TiCoGe (Pnma)

This crystal was modelled from TiCoSi (Pnma) by replacing Si by Ge.

Method
We optimised the atoms and lattice with plane-wave r2SCAN in our DFT code, keeping the symmetry. For comparison we relaxed it with the hybrid HSE06 (our DFT code), PBEsol (our DFT code) and the machine-learned potential PET-OMat-S.

Computing times, on virtual CPUs of a shared AMD EPYC server
Method | k-points | One run
r2SCAN (our DFT code) | 5×9×5 | 88 s on 1 CPU
r2SCAN (VASP) | 5×9×5 | not given
PBEsol (our DFT code) | 5×9×5 | 60 s on 1 CPU
rSCAN (VASP) | 5×9×5 | not given
HSE06 (our DFT code) | 5×9×5 | 74 s on 8 CPUs
HSEsol (our DFT code) | 5×9×5 | 72 s on 8 CPUs
PET-OMat-S | n/a | under 1 s on 1 CPU
One run is the wall time to compute the 12-atom cell from scratch, at fixed geometry with those k-points, plus any analysis of its bands, orbitals and charges, which differs between methods.

The properties listed below are for a state with no moment on Co. HSE06 tends to make a metal's bands too wide and its moments too large, so a GGA is often nearer to measurement. The density of states is a broadened average over interpolated bands, and can be 20% or more from the value at the Fermi level itself. The k-mesh alone can make changes of about 3% in the density of states, so its trend here is hardly resolved.

Structure
data_TiCoGe
_symmetry_space_group_name_H-M 'Pnma'
_symmetry_Int_Tables_number 62
_cell_length_a 6.202
_cell_length_b 3.779
_cell_length_c 6.95
_cell_angle_alpha 90
_cell_angle_beta 90
_cell_angle_gamma 90
loop_
_atom_site_label
_atom_site_fract_x
_atom_site_fract_y
_atom_site_fract_z
Ge1 0.2605 0.25 0.1075
Ti1 0.0146 0.25 0.7949
Co1 0.1367 0.25 0.4317

Properties
Property | Method and value
Formation energy (eV/atom) | r2SCAN gives −0.570, HSE06 gives −0.463, PBEsol gives −0.690, PET-OMat-S gives −0.622
Volume per atom (Å³) | r2SCAN gives 13.57, HSE06 gives 13.42, PBEsol gives 13.35, PET-OMat-S gives 13.88
Bulk modulus (GPa) | PET-OMat-S gives 156
Density of states within 0.4 eV of E_F (states/eV per atom) | r2SCAN gives 0.70, HSE06 gives 0.46, PBEsol gives 0.77

It has no band gap in r2SCAN, and the states at the Fermi level are mainly Co d and Ti d. It has none in HSE06 or HSEsol either.

Stability
At 0 K, PET-OMat-S finds no imaginary vibration in a supercell of 48 atoms.